Relaxed structures: ZrPtGe

Films of ZrPtGe with (010) faces were cut to different thicknesses. Each has the bulk's composition, and bare surfaces. The in-plane lattice was held at the bulk's, and all atoms relaxed.

ZrPtGe (Pnma), relaxed in r2SCAN+D3(BJ)-ATM:
{"group": "Pnma", "cell": {"a": 6.674, "b": 3.976, "c": 7.682}, "sites": [["Ge", "4c", 0.2457, 0.75, 0.6211], ["Pt", "4c", 0.1444, 0.25, 0.4359], ["Zr", "4c", 0.0273, 0.25, 0.8171]]}

The (010) surface of ZrPtGe (Pnma), 4.0 Å film, relaxed in r2SCAN:
12
Lattice="7.6984 0 0 0 6.6953 0 0 0 14.981" pbc="T T F"
Ge 4.24 1.322 6.118
Ge 7.307 4.67 6.118
Pt 7.302 1.917 6.431
Pt 4.245 5.265 6.431
Zr 1.657 0.058 7.09
Zr 2.192 3.406 7.09
Zr 5.506 3.29 7.891
Zr 6.041 6.638 7.891
Pt 3.453 1.43 8.55
Pt 0.396 4.778 8.55
Ge 0.391 2.025 8.863
Ge 3.458 5.373 8.863

The (010) surface of ZrPtGe (Pnma), 4.0 Å film, relaxed in PBEsol:
12
Lattice="7.6643 0 0 0 6.634 0 0 0 14.981" pbc="T T F"
Ge 4.259 1.287 6.125
Ge 7.237 4.604 6.125
Pt 7.233 1.881 6.448
Pt 4.263 5.198 6.448
Zr 1.644 0.077 7.047
Zr 2.188 3.394 7.047
Zr 5.477 3.24 7.934
Zr 6.02 6.557 7.934
Pt 3.401 1.436 8.533
Pt 0.431 4.753 8.533
Ge 0.427 2.03 8.856
Ge 3.405 5.347 8.856

The (010) surface of ZrPtGe (Pnma), 5.9 Å film, relaxed in r2SCAN:
18
Lattice="7.6984 0 0 0 6.6953 0 0 0 16.9621" pbc="T T F"
Ge 4.848 1.559 6.243
Ge 6.7 4.906 6.243
Pt 7.228 2.39 6.594
Pt 4.32 5.737 6.594
Zr 2.615 3.142 6.679
Zr 1.234 6.489 6.679
Zr 6.204 0.117 8.481
Pt 3.371 1.127 8.481
Ge 0.895 1.809 8.481
Zr 5.344 3.465 8.481
Pt 0.478 4.475 8.481
Ge 2.955 5.157 8.481
Zr 2.615 3.142 10.283
Zr 1.234 6.489 10.283
Pt 7.228 2.39 10.368
Pt 4.32 5.737 10.368
Ge 4.848 1.559 10.719
Ge 6.7 4.906 10.719

The (010) surface of ZrPtGe (Pnma), 5.9 Å film, relaxed in PBEsol:
18
Lattice="7.6643 0 0 0 6.634 0 0 0 16.9621" pbc="T T F"
Ge 4.806 1.558 6.243
Ge 6.69 4.875 6.243
Pt 7.176 2.359 6.626
Pt 4.321 5.676 6.626
Zr 2.557 3.107 6.68
Zr 1.275 6.424 6.68
Zr 6.208 0.15 8.481
Pt 3.429 1.107 8.481
Ge 0.942 1.771 8.481
Zr 5.288 3.467 8.481
Pt 0.403 4.424 8.481
Ge 2.89 5.088 8.481
Pt 7.176 2.359 10.336
Zr 2.557 3.107 10.282
Pt 4.321 5.676 10.336
Zr 1.275 6.424 10.282
Ge 4.806 1.558 10.719
Ge 6.69 4.875 10.719

The (010) surface of ZrPtGe (Pnma), 7.9 Å film, relaxed in r2SCAN:
24
Lattice="7.6984 0 0 0 6.6953 0 0 0 18.9431" pbc="T T F"
Ge 4.858 1.581 6.167
Ge 6.689 4.929 6.167
Pt 7.23 2.391 6.649
Pt 4.318 5.739 6.649
Zr 2.579 3.088 6.711
Zr 1.27 6.436 6.711
Zr 6.264 0.163 8.359
Pt 3.329 1.082 8.392
Zr 5.284 3.511 8.359
Pt 0.52 4.43 8.392
Ge 0.894 1.75 8.577
Ge 2.955 5.097 8.577
Ge 4.743 1.598 10.366
Ge 6.805 4.946 10.366
Pt 7.178 2.266 10.551
Zr 2.414 3.184 10.584
Pt 4.369 5.613 10.551
Zr 1.435 6.532 10.584
Zr 6.428 0.26 12.232
Zr 5.12 3.607 12.232
Pt 3.381 0.957 12.294
Pt 0.468 4.304 12.294
Ge 1.009 1.767 12.776
Ge 2.84 5.114 12.776

The (010) surface of ZrPtGe (Pnma), 7.9 Å film, relaxed in PBEsol:
24
Lattice="7.6643 0 0 0 6.634 0 0 0 18.9431" pbc="T T F"
Ge 4.838 1.568 6.176
Ge 6.658 4.885 6.176
Pt 7.197 2.371 6.657
Zr 2.554 3.06 6.722
Pt 4.299 5.687 6.657
Zr 1.278 6.377 6.722
Zr 6.239 0.166 8.376
Pt 3.328 1.065 8.398
Zr 5.257 3.483 8.376
Pt 0.504 4.382 8.398
Ge 0.9 1.731 8.581
Ge 2.932 5.048 8.581
Ge 4.732 1.586 10.362
Ge 6.764 4.903 10.362
Pt 7.16 2.252 10.545
Pt 4.337 5.569 10.545
Zr 2.407 3.151 10.567
Zr 1.425 6.468 10.567
Zr 6.386 0.257 12.221
Zr 5.11 3.574 12.221
Pt 3.365 0.946 12.287
Pt 0.467 4.263 12.287
Ge 1.006 1.749 12.767
Ge 2.826 5.066 12.767

The (010) surface of ZrPtGe (Pnma), 7.9 Å film, relaxed in r2SCAN+D3(BJ)-ATM:
24
Lattice="7.6818 0 0 0 6.6743 0 0 0 18.9431" pbc="T T F"
Ge 4.85 1.574 6.176
Ge 6.673 4.911 6.176
Pt 7.222 2.381 6.648
Pt 4.301 5.718 6.648
Zr 2.574 3.081 6.709
Zr 1.267 6.418 6.709
Zr 6.251 0.162 8.365
Pt 3.323 1.076 8.399
Zr 5.271 3.499 8.365
Pt 0.518 4.413 8.399
Ge 0.895 1.744 8.578
Ge 2.946 5.081 8.578
Ge 4.736 1.593 10.365
Ge 6.787 4.93 10.365
Pt 7.164 2.261 10.544
Pt 4.359 5.598 10.544
Zr 2.41 3.176 10.578
Zr 1.431 6.513 10.578
Zr 6.415 0.256 12.234
Zr 5.107 3.594 12.234
Pt 3.381 0.956 12.295
Pt 0.46 4.294 12.295
Ge 1.009 1.763 12.767
Ge 2.832 5.101 12.767
